Relaxed structures from a DFT study of Na on La's site in La2O3 (P-3m1)

They can include metastable forms and reference structures, such as a clean host or a free molecule. Learned potentials proposed many of the starting structures, and made any amorphous part.

A periodic cell (La23NaO36, charge +1, atomic moments summing to 0.9 μB), relaxed in r2SCAN:
60
Lattice="7.8705 0 -6.1266 -3.9353 6.8161 -6.1266 3.9353 6.8161 6.1266" pbc="T T T"
O 1.874 5.848 -8.468
O 5.895 5.624 -8.241
O 3.835 9.032 -8.203
La 3.852 4.602 -7.685
La 5.829 7.902 -7.656
La 1.972 7.954 -7.369
O 5.591 3.435 -6.193
O 1.981 3.489 -6.076
O 3.835 6.742 -6.13
O 0.009 6.794 -6.111
O 7.852 6.82 -6.094
O 5.808 10.249 -6.03
O 7.217 0.731 -5.339
La 3.838 2.384 -4.721
La 5.761 12.329 -4.693
La 5.898 5.639 -4.603
La -0.073 9.082 -4.563
La 3.874 9.082 -4.567
La 7.785 9.072 -4.648
La -1.908 5.648 -4.521
La 1.95 5.663 -4.508
Na 8.232 2.496 -4.397
O 7.896 4.638 -3.954
O 5.823 7.921 -3.965
O 7.829 11.392 -4.034
O 3.911 4.577 -3.873
O -1.912 7.861 -3.905
O 1.923 7.944 -3.917
O 3.824 11.346 -3.93
O -0.005 4.51 -3.847
O 4.117 2.175 -2.352
O 7.747 9.118 -2.231
O -0.027 2.229 -2.09
O 1.94 5.669 -2.075
O 5.932 5.702 -2.095
O -0.05 9.084 -2.093
O 3.911 9.119 -2.137
O 1.902 12.564 -2.113
O 9.849 5.731 -2.042
La 7.846 4.469 -1.58
La 2.059 1.242 -1.537
La 3.954 4.499 -1.477
La 1.935 7.937 -1.465
La 5.827 7.962 -1.525
La 9.702 8.073 -1.515
La -0.001 11.3 -1.52
La 3.877 11.418 -1.493
La 0.003 4.497 -1.382
O 2.186 3.36 -0.128
O 5.824 3.385 0.029
O 3.934 6.842 0.047
O 2.001 10.254 -0.016
O 0.056 13.566 -0.041
O 7.997 6.978 0.199
La 5.835 5.729 1.541
La 3.883 9.091 1.541
La 1.95 5.723 1.559
O 3.908 4.547 2.23
O 1.902 7.993 2.175
O 5.873 8.016 2.166
